Relaxed structures: TiSn2O6

In TiSn2O6, every Sn atom was replaced by Si, Ge, Hf or Pb. Each began in the structure of TiSn2O6, and the atoms and the lattice relaxed within its symmetry.

TiSn2O6 (P-31m), relaxed in r2SCAN+rVV10 (our DFT code):
{"group": "P-31m", "cell": {"a": 5.176, "c": 4.338}, "sites": [["O", "6k", 0, 0.3237, 0.2482], ["Sn", "2d", "1/3", "2/3", 0.5], ["Ti", "1a", 0, 0, 0]]}

TiSn2O6 (P-31m), relaxed in TM (VASP):
{"group": "P-31m", "cell": {"a": 5.216, "c": 4.365}, "sites": [["O", "6k", 0, 0.3233, 0.2467], ["Sn", "2d", "1/3", "2/3", 0.5], ["Ti", "1a", 0, 0, 0]]}

TiSn2O6 (P-31m), relaxed in WC (SIESTA):
{"group": "P-31m", "cell": {"a": 5.256, "c": 4.316}, "sites": [["O", "6k", 0, 0.3219, 0.2431], ["Sn", "2d", "1/3", "2/3", 0.5], ["Ti", "1a", 0, 0, 0]]}

TiSi2O6 (P-31m), relaxed in r2SCAN (our DFT code):
{"group": "P-31m", "cell": {"a": 4.579, "c": 4.266}, "sites": [["O", "6k", 0, 0.3511, 0.2734], ["Si", "2d", "1/3", "2/3", 0.5], ["Ti", "1a", 0, 0, 0]]}

TiSi2O6 (P-31m), relaxed in PBEsol (our DFT code):
{"group": "P-31m", "cell": {"a": 4.585, "c": 4.264}, "sites": [["O", "6k", 0, 0.3502, 0.2722], ["Si", "2d", "1/3", "2/3", 0.5], ["Ti", "1a", 0, 0, 0]]}

TiSi2O6 (P-31m), relaxed in LDA (VASP):
{"group": "P-31m", "cell": {"a": 4.565, "c": 4.227}, "sites": [["O", "6k", 0, 0.35, 0.2718], ["Si", "2d", "1/3", "2/3", 0.5], ["Ti", "1a", 0, 0, 0]]}

TiSi2O6 (P-31m), relaxed in r2SCAN+rVV10 (our DFT code):
{"group": "P-31m", "cell": {"a": 4.574, "c": 4.254}, "sites": [["O", "6k", 0, 0.3512, 0.2729], ["Si", "2d", "1/3", "2/3", 0.5], ["Ti", "1a", 0, 0, 0]]}

TiSi2O6 (P-31m), relaxed in TM (VASP):
{"group": "P-31m", "cell": {"a": 4.596, "c": 4.282}, "sites": [["O", "6k", 0, 0.3515, 0.2726], ["Si", "2d", "1/3", "2/3", 0.5], ["Ti", "1a", 0, 0, 0]]}

TiSi2O6 (P-31m), relaxed in WC (SIESTA):
{"group": "P-31m", "cell": {"a": 4.606, "c": 4.251}, "sites": [["O", "6k", 0, 0.351, 0.27], ["Si", "2d", "1/3", "2/3", 0.5], ["Ti", "1a", 0, 0, 0]]}

TiGe2O6 (P-31m), relaxed in LDA (VASP):
{"group": "P-31m", "cell": {"a": 4.815, "c": 4.272}, "sites": [["Ge", "2d", "1/3", "2/3", 0.5], ["O", "6k", 0, 0.3384, 0.2588], ["Ti", "1a", 0, 0, 0]]}

TiGe2O6 (P-31m), relaxed in r2SCAN+rVV10 (our DFT code):
{"group": "P-31m", "cell": {"a": 4.796, "c": 4.299}, "sites": [["Ge", "2d", "1/3", "2/3", 0.5], ["O", "6k", 0, 0.3409, 0.2616], ["Ti", "1a", 0, 0, 0]]}

TiGe2O6 (P-31m), relaxed in TM (VASP):
{"group": "P-31m", "cell": {"a": 4.834, "c": 4.323}, "sites": [["Ge", "2d", "1/3", "2/3", 0.5], ["O", "6k", 0, 0.3407, 0.2603], ["Ti", "1a", 0, 0, 0]]}

TiGe2O6 (P-31m), relaxed in WC (SIESTA):
{"group": "P-31m", "cell": {"a": 4.862, "c": 4.298}, "sites": [["Ge", "2d", "1/3", "2/3", 0.5], ["O", "6k", 0, 0.3394, 0.2568], ["Ti", "1a", 0, 0, 0]]}

TiHf2O6 (P-31m), relaxed in PBEsol (our DFT code) (doubtful: two programs disagree under PBEsol):
{"group": "P-31m", "cell": {"a": 5.23, "c": 4.345}, "sites": [["Hf", "2d", "1/3", "2/3", 0.5], ["O", "6k", 0, 0.3205, 0.2511], ["Ti", "1a", 0, 0, 0]]}

TiHf2O6 (P-31m), relaxed in LDA (VASP):
{"group": "P-31m", "cell": {"a": 5.189, "c": 4.297}, "sites": [["Hf", "2d", "1/3", "2/3", 0.5], ["O", "6k", 0, 0.3211, 0.2514], ["Ti", "1a", 0, 0, 0]]}

TiHf2O6 (P-31m), relaxed in r2SCAN+rVV10 (our DFT code):
{"group": "P-31m", "cell": {"a": 5.235, "c": 4.338}, "sites": [["Hf", "2d", "1/3", "2/3", 0.5], ["O", "6k", 0, 0.3209, 0.2508], ["Ti", "1a", 0, 0, 0]]}

TiHf2O6 (P-31m), relaxed in TM (VASP):
{"group": "P-31m", "cell": {"a": 5.243, "c": 4.353}, "sites": [["Hf", "2d", "1/3", "2/3", 0.5], ["O", "6k", 0, 0.322, 0.2515], ["Ti", "1a", 0, 0, 0]]}

TiHf2O6 (P-31m), relaxed in WC (SIESTA):
{"group": "P-31m", "cell": {"a": 5.231, "c": 4.323}, "sites": [["Hf", "2d", "1/3", "2/3", 0.5], ["O", "6k", 0, 0.3216, 0.2509], ["Ti", "1a", 0, 0, 0]]}

TiPb2O6 (P-31m), relaxed in PBEsol (our DFT code):
{"group": "P-31m", "cell": {"a": 5.404, "c": 4.389}, "sites": [["O", "6k", 0, 0.3121, 0.2379], ["Pb", "2d", "1/3", "2/3", 0.5], ["Ti", "1a", 0, 0, 0]]}

TiPb2O6 (P-31m), relaxed in LDA (VASP):
{"group": "P-31m", "cell": {"a": 5.396, "c": 4.344}, "sites": [["O", "6k", 0, 0.3113, 0.2362], ["Pb", "2d", "1/3", "2/3", 0.5], ["Ti", "1a", 0, 0, 0]]}

TiPb2O6 (P-31m), relaxed in r2SCAN+rVV10 (our DFT code):
{"group": "P-31m", "cell": {"a": 5.389, "c": 4.377}, "sites": [["O", "6k", 0, 0.3133, 0.2391], ["Pb", "2d", "1/3", "2/3", 0.5], ["Ti", "1a", 0, 0, 0]]}

TiPb2O6 (P-31m), relaxed in TM (VASP):
{"group": "P-31m", "cell": {"a": 5.439, "c": 4.4}, "sites": [["O", "6k", 0, 0.3129, 0.2374], ["Pb", "2d", "1/3", "2/3", 0.5], ["Ti", "1a", 0, 0, 0]]}

TiPb2O6 (P-31m), relaxed in WC (SIESTA):
{"group": "P-31m", "cell": {"a": 5.491, "c": 4.345}, "sites": [["O", "6k", 0, 0.3108, 0.2329], ["Pb", "2d", "1/3", "2/3", 0.5], ["Ti", "1a", 0, 0, 0]]}

TiGe2O6 (P-31m), held on the lattice of TiSn2O6, relaxed in r2SCAN (our DFT code):
{"group": "P-31m", "cell": {"a": 5.184, "c": 4.357}, "sites": [["Ge", "2d", "1/3", "2/3", 0.5], ["O", "6k", 0, 0.3405, 0.2678], ["Ti", "1a", 0, 0, 0]]}

TiGe2O6 (P-31m), held on the lattice of TiSn2O6, relaxed in PBEsol (our DFT code):
{"group": "P-31m", "cell": {"a": 5.191, "c": 4.349}, "sites": [["Ge", "2d", "1/3", "2/3", 0.5], ["O", "6k", 0, 0.3387, 0.2659], ["Ti", "1a", 0, 0, 0]]}

TiGe2O6 (P-31m), held on the lattice of TiSn2O6, relaxed in LDA (VASP):
{"group": "P-31m", "cell": {"a": 5.175, "c": 4.303}, "sites": [["Ge", "2d", "1/3", "2/3", 0.5], ["O", "6k", 0, 0.3375, 0.2647], ["Ti", "1a", 0, 0, 0]]}

TiGe2O6 (P-31m), held on the lattice of TiSn2O6, relaxed in r2SCAN+rVV10 (our DFT code):
{"group": "P-31m", "cell": {"a": 5.176, "c": 4.338}, "sites": [["Ge", "2d", "1/3", "2/3", 0.5], ["O", "6k", 0, 0.3405, 0.2672], ["Ti", "1a", 0, 0, 0]]}

TiGe2O6 (P-31m), held on the lattice of TiSn2O6, relaxed in TM (VASP):
{"group": "P-31m", "cell": {"a": 5.216, "c": 4.365}, "sites": [["Ge", "2d", "1/3", "2/3", 0.5], ["O", "6k", 0, 0.3397, 0.2659], ["Ti", "1a", 0, 0, 0]]}

TiGe2O6 (P-31m), held on the lattice of TiSn2O6, relaxed in WC (SIESTA):
{"group": "P-31m", "cell": {"a": 5.256, "c": 4.316}, "sites": [["Ge", "2d", "1/3", "2/3", 0.5], ["O", "6k", 0, 0.3371, 0.2615], ["Ti", "1a", 0, 0, 0]]}
